Relaxed structures: InGaAlAs3

In InGaAlAs3, every As atom was replaced by P or Sb. Each began in the structure of InGaAlAs3, and the atoms and the lattice relaxed within its symmetry.

InGaAlAs3 (P3m1), relaxed in PBEsol (VASP):
{"group": "P3m1", "cell": {"a": 4.11, "c": 10.073}, "sites": [["Al", "1a", 0, 0, 0.672], ["As", "1a", 0, 0, 0.9166], ["As", "1b", "1/3", "2/3", 0.2362], ["As", "1c", "2/3", "1/3", 0.5965], ["Ga", "1b", "1/3", "2/3", 0.9938], ["In", "1c", "2/3", "1/3", 0.3349]]}

InGaAlAs3 (P3m1), relaxed in BLYP (SIESTA):
{"group": "P3m1", "cell": {"a": 4.257, "c": 10.438}, "sites": [["Al", "1a", 0, 0, 0.672], ["As", "1a", 0, 0, 0.9147], ["As", "1b", "1/3", "2/3", 0.2371], ["As", "1c", "2/3", "1/3", 0.5973], ["Ga", "1b", "1/3", "2/3", 0.9938], ["In", "1c", "2/3", "1/3", 0.3351]]}

InGaAlP3 (P3m1), relaxed in PBEsol (VASP):
{"group": "P3m1", "cell": {"a": 3.956, "c": 9.703}, "sites": [["Al", "1a", 0, 0, 0.6727], ["Ga", "1b", "1/3", "2/3", 0.9934], ["In", "1c", "2/3", "1/3", 0.3349], ["P", "1a", 0, 0, 0.9168], ["P", "1b", "1/3", "2/3", 0.2351], ["P", "1c", "2/3", "1/3", 0.597]]}

InGaAlP3 (P3m1), relaxed in PBE (GPAW):
{"group": "P3m1", "cell": {"a": 4.007, "c": 9.826}, "sites": [["Al", "1a", 0, 0, 0.6723], ["Ga", "1b", "1/3", "2/3", 0.9934], ["In", "1c", "2/3", "1/3", 0.3353], ["P", "1a", 0, 0, 0.9149], ["P", "1b", "1/3", "2/3", 0.2367], ["P", "1c", "2/3", "1/3", 0.5974]]}

InGaAlP3 (P3m1), relaxed in r2SCAN (GPAW):
{"group": "P3m1", "cell": {"a": 3.972, "c": 9.746}, "sites": [["Al", "1a", 0, 0, 0.6726], ["Ga", "1b", "1/3", "2/3", 0.9936], ["In", "1c", "2/3", "1/3", 0.335], ["P", "1a", 0, 0, 0.9158], ["P", "1b", "1/3", "2/3", 0.2359], ["P", "1c", "2/3", "1/3", 0.5971]]}

InGaAlP3 (P3m1), relaxed in BLYP (SIESTA):
{"group": "P3m1", "cell": {"a": 4.087, "c": 10.025}, "sites": [["Al", "1a", 0, 0, 0.6727], ["Ga", "1b", "1/3", "2/3", 0.9936], ["In", "1c", "2/3", "1/3", 0.3348], ["P", "1a", 0, 0, 0.9147], ["P", "1b", "1/3", "2/3", 0.236], ["P", "1c", "2/3", "1/3", 0.5982]]}

InGaAlSb3 (P3m1), relaxed in PBEsol (VASP):
{"group": "P3m1", "cell": {"a": 4.435, "c": 10.86}, "sites": [["Al", "1a", 0, 0, 0.6715], ["Ga", "1b", "1/3", "2/3", 0.9944], ["In", "1c", "2/3", "1/3", 0.3344], ["Sb", "1a", 0, 0, 0.9178], ["Sb", "1b", "1/3", "2/3", 0.2378], ["Sb", "1c", "2/3", "1/3", 0.5939]]}

InGaAlSb3 (P3m1), relaxed in BLYP (SIESTA):
{"group": "P3m1", "cell": {"a": 4.61, "c": 11.297}, "sites": [["Al", "1a", 0, 0, 0.6714], ["Ga", "1b", "1/3", "2/3", 0.9947], ["In", "1c", "2/3", "1/3", 0.3346], ["Sb", "1a", 0, 0, 0.9159], ["Sb", "1b", "1/3", "2/3", 0.2387], ["Sb", "1c", "2/3", "1/3", 0.5948]]}

InGaAlP3 (P3m1), held on the lattice of InGaAlAs3, relaxed in PBEsol (VASP):
{"group": "P3m1", "cell": {"a": 4.11, "c": 10.072}, "sites": [["Al", "1a", 0, 0, 0.6731], ["Ga", "1b", "1/3", "2/3", 0.9948], ["In", "1c", "2/3", "1/3", 0.333], ["P", "1a", 0, 0, 0.9164], ["P", "1b", "1/3", "2/3", 0.2363], ["P", "1c", "2/3", "1/3", 0.5963]]}

InGaAlP3 (P3m1), held on the lattice of InGaAlAs3, relaxed in BLYP (SIESTA):
{"group": "P3m1", "cell": {"a": 4.257, "c": 10.437}, "sites": [["Al", "1a", 0, 0, 0.6734], ["Ga", "1b", "1/3", "2/3", 0.9942], ["In", "1c", "2/3", "1/3", 0.3334], ["P", "1a", 0, 0, 0.9139], ["P", "1b", "1/3", "2/3", 0.237], ["P", "1c", "2/3", "1/3", 0.5981]]}
